Relaxed structures: Zr3MnO

In Zr3MnO, every Zr atom was replaced by Sn or Hf. Each began in the structure of Zr3MnO, and the atoms and the lattice relaxed within its symmetry.

Zr3MnO (Pm-3m), spin-polarized, relaxed in AM05 (VASP):
{"group": "Pm-3m", "cell": {"a": 4.38}, "sites": [["Mn", "1a", 0, 0, 0], ["O", "1b", 0.5, 0.5, 0.5], ["Zr", "3c", 0, 0.5, 0.5]]}

Zr3MnO (Pm-3m), spin-polarized, relaxed in revTPSS (VASP):
{"group": "Pm-3m", "cell": {"a": 4.414}, "sites": [["Mn", "1a", 0, 0, 0], ["O", "1b", 0.5, 0.5, 0.5], ["Zr", "3c", 0, 0.5, 0.5]]}

Sn3MnO (Pm-3m), spin-polarized, unstable to distortion according to a learned potential, relaxed in PBEsol (our DFT code):
{"group": "Pm-3m", "cell": {"a": 4.671}, "sites": [["Mn", "1a", 0, 0, 0], ["O", "1b", 0.5, 0.5, 0.5], ["Sn", "3c", 0, 0.5, 0.5]]}

Sn3MnO (Pm-3m), spin-polarized, unstable to distortion according to a learned potential, relaxed in HSE06 (our DFT code):
{"group": "Pm-3m", "cell": {"a": 4.735}, "sites": [["Mn", "1a", 0, 0, 0], ["O", "1b", 0.5, 0.5, 0.5], ["Sn", "3c", 0, 0.5, 0.5]]}

Hf3MnO (Pm-3m), spin-polarized, relaxed in PBEsol (our DFT code):
{"group": "Pm-3m", "cell": {"a": 4.329}, "sites": [["Hf", "3c", 0, 0.5, 0.5], ["Mn", "1a", 0, 0, 0], ["O", "1b", 0.5, 0.5, 0.5]]}

Hf3MnO (Pm-3m), spin-polarized, relaxed in AM05 (VASP):
{"group": "Pm-3m", "cell": {"a": 4.316}, "sites": [["Hf", "3c", 0, 0.5, 0.5], ["Mn", "1a", 0, 0, 0], ["O", "1b", 0.5, 0.5, 0.5]]}

Hf3MnO (Pm-3m), spin-polarized, relaxed in revTPSS (VASP):
{"group": "Pm-3m", "cell": {"a": 4.342}, "sites": [["Hf", "3c", 0, 0.5, 0.5], ["Mn", "1a", 0, 0, 0], ["O", "1b", 0.5, 0.5, 0.5]]}

Hf3MnO (Pm-3m), spin-polarized, relaxed in HSE06 (our DFT code):
{"group": "Pm-3m", "cell": {"a": 4.409}, "sites": [["Hf", "3c", 0, 0.5, 0.5], ["Mn", "1a", 0, 0, 0], ["O", "1b", 0.5, 0.5, 0.5]]}
